Relaxed structures: Ga2Al4As2PSb3

In Ga2Al4As2PSb3, one Ga atom in 4 (next to 1 As, 1 P and 2 Sb) was replaced by Si or Sn. All runs used one cell of 24 atoms, in which the atoms and the lattice relaxed.

Si substituting for Ga (next to 1 As, 1 P and 2 Sb) in Ga2Al4As2PSb3 (Pm), 1 in 4, relaxed in PBEsol:
24
Lattice="-7.235 4.1509 -0.0009 7.235 4.1509 0.0009 -0.0011 -4.1509 -10.1001" pbc="T T T"
Si 3.445 -2.075 -10.039
Ga 3.434 2.075 -10.008
As 0.016 0.001 -7.663
As 0.016 4.15 -7.663
As -3.651 2.075 -7.63
As 3.592 2.075 -7.559
Al -1.19 -2.075 -6.942
Al -4.864 -0.009 -6.862
Al 2.371 0.009 -6.861
Al -1.187 2.075 -6.945
Sb 6.107 2.075 -4.286
Sb 2.363 -0.008 -4.207
Sb -1.159 2.075 -4.248
Sb 2.363 4.159 -4.207
Al 4.809 4.128 -3.383
Al -2.426 4.174 -3.383
Al 1.227 2.075 -3.124
Al 1.22 6.226 -3.112
P 1.263 2.075 -0.72
Sb 4.818 4.135 -0.746
Sb -2.417 4.167 -0.747
P 1.213 6.226 -0.736
Ga -7.069 4.135 -0.015
Ga 0.166 4.167 -0.014

Sn substituting for Ga (next to 1 As, 1 P and 2 Sb) in Ga2Al4As2PSb3 (Pm), 1 in 4, relaxed in PBEsol:
24
Lattice="-7.2679 4.1945 -0.0173 7.2679 4.1945 0.0173 -0.0244 -4.1945 -10.1991" pbc="T T T"
Sn 3.477 -2.097 -10.165
Ga -7.126 -0.019 -10.21
Ga 0.142 0.019 -10.193
Ga 3.419 2.097 -10.081
As 0.021 -0.006 -7.736
As 0.021 4.201 -7.736
As 3.594 2.097 -7.613
As -3.662 2.097 -7.519
Al -1.197 -2.097 -7.017
Al -1.172 2.097 -7.035
Al 2.373 0.018 -6.859
Al 2.373 4.177 -6.859
Sb -1.183 2.097 -4.381
Sb 6.119 2.097 -4.317
Sb 2.341 0.008 -4.193
Sb 2.341 4.186 -4.193
Al -2.437 0 -3.478
Al -2.437 4.194 -3.478
Al 1.148 2.097 -3.162
Al 1.207 6.292 -3.127
P 1.054 2.097 -0.791
Sb -2.334 4.046 -0.848
Sb 4.934 4.343 -0.831
P 1.203 6.292 -0.732
